Relaxed structures: WMoSe4

Biaxial strain was applied to a sheet of WMoSe4 in its plane. Positive strain is tensile. Only the atoms relaxed in the strained cells.

A sheet of WMoSe4, relaxed in LDA (VASP):
6
Lattice="5.633 0 0 0 3.2519 0 0 0 16.3288" pbc="T T F"
Se 3.759 0 6.5
Se 0.937 1.626 6.499
W 1.883 0 8.164
Mo 4.692 1.626 8.164
Se 3.759 0 9.829
Se 0.937 1.626 9.83

A sheet of WMoSe4, +1.5% biaxial strain in its plane, relaxed in LDA (VASP):
6
Lattice="5.7176 0 0 0 3.3007 0 0 0 16.3288" pbc="T T F"
Se 3.815 0 6.518
Se 0.952 1.65 6.518
W 1.912 0 8.164
Mo 4.762 1.65 8.164
Se 3.815 0 9.811
Se 0.952 1.65 9.811

A sheet of WMoSe4, +3% biaxial strain in its plane, relaxed in LDA (VASP):
6
Lattice="5.8021 0 0 0 3.3494 0 0 0 16.3288" pbc="T T F"
Se 3.87 0 6.535
Se 0.968 1.675 6.535
W 1.941 0 8.164
Mo 4.832 1.675 8.164
Se 3.87 0 9.794
Se 0.968 1.675 9.793

A sheet of WMoSe4, +4.5% biaxial strain in its plane, relaxed in LDA (VASP):
6
Lattice="5.8866 0 0 0 3.3982 0 0 0 16.3288" pbc="T T F"
Se 3.925 0 6.551
Se 0.983 1.699 6.552
W 1.969 0 8.164
Mo 4.901 1.699 8.164
Se 3.925 0 9.777
Se 0.983 1.699 9.777
